Magnetic moments of EuSr3Ta2O9 (P-3m1)

The starting structure is that of Ba3SrTa2O9 (P-3m1), with Sr replaced by Eu, and Ba replaced by Sr.

VASP relaxed the atoms and the lattice in PBE+U, with PBE PAW potentials (O, Sr_sv, Eu, Ta_pv), a 520 eV cutoff, Gaussian smearing of 0.05 eV, U = 6 eV on Eu f and 5×5×3 k-points along the computed cell's own vectors. The spins are collinear and spin–orbit coupling is left out, so no moment has an orbital part. An atom's moment is the part within a sphere round it, so the atoms' moments needn't add up to the cell's.

Computing times, on virtual CPUs of a shared server
Method | k-points | Work | Runs | Total CPU time
PBE+U (VASP) | 5×5×3 | 1 cell of 15 atoms, relaxed | 3 | 61 min
A total includes any relaxation, mostly from another method's geometry, and further runs for band edges, spin states, other properties or references, whose cells and meshes can differ.

A machine-learned potential finds that the relaxed structure, once disturbed, distorts and gains about 34 meV per atom or more. The PBE+U formation energy is against the pure elements, each relaxed by the same method. It includes the fitted corrections of Wang et al. (2021) that the Materials Project uses: −0.687 eV for each O. In a test on known compounds, such values lay typically 0.05 eV per atom from measured enthalpies, and over 0.18 in one case of ten. It doesn't show whether the crystal is stable against other compounds.

Net spin moment of the 15-atom cell: PBE+U gives 7.00 μB
Formation energy: PBE+U gives −3.361 eV/atom
Volume: PBE+U gives 15.66 Å³ per atom

In PBE+U the state given has parallel spins, and a gap at the computed k-points. Its spins started with sizes of 7 μB on Eu. The crystal was relaxed from a start with parallel spins. No other order was tried, so the true one is left open. The relaxation kept the symmetry of the atoms and their starting spins. Any distortions of under 0.02 Å were then averaged out.

The crystal is trigonal (P-3m1). Its 15-atom cell in extended XYZ format, in Å:
15
Lattice="5.8319 0 0 -2.916 5.0506 0 0 0 7.9774" pbc="T T T"
O 1.458 2.525 0
O -1.458 2.525 0
O 2.916 0 0
O 4.343 0.859 5.694
O 2.916 3.332 5.694
O 1.489 0.859 5.694
O -1.427 4.191 2.284
O 0 1.719 2.284
O 1.427 4.191 2.284
Sr 0 3.367 5.957
Sr 0 0 0
Sr 2.916 1.684 2.02
Eu 0 0 3.989
Ta 0 3.367 1.342
Ta 2.916 1.684 6.636

Spin moments in μB, in the same order of atoms:
PBE+U: 0.00 0.00 0.00 −0.01 −0.01 −0.01 −0.01 −0.01 −0.01 0.00 0.00 0.00 6.69 0.02 0.02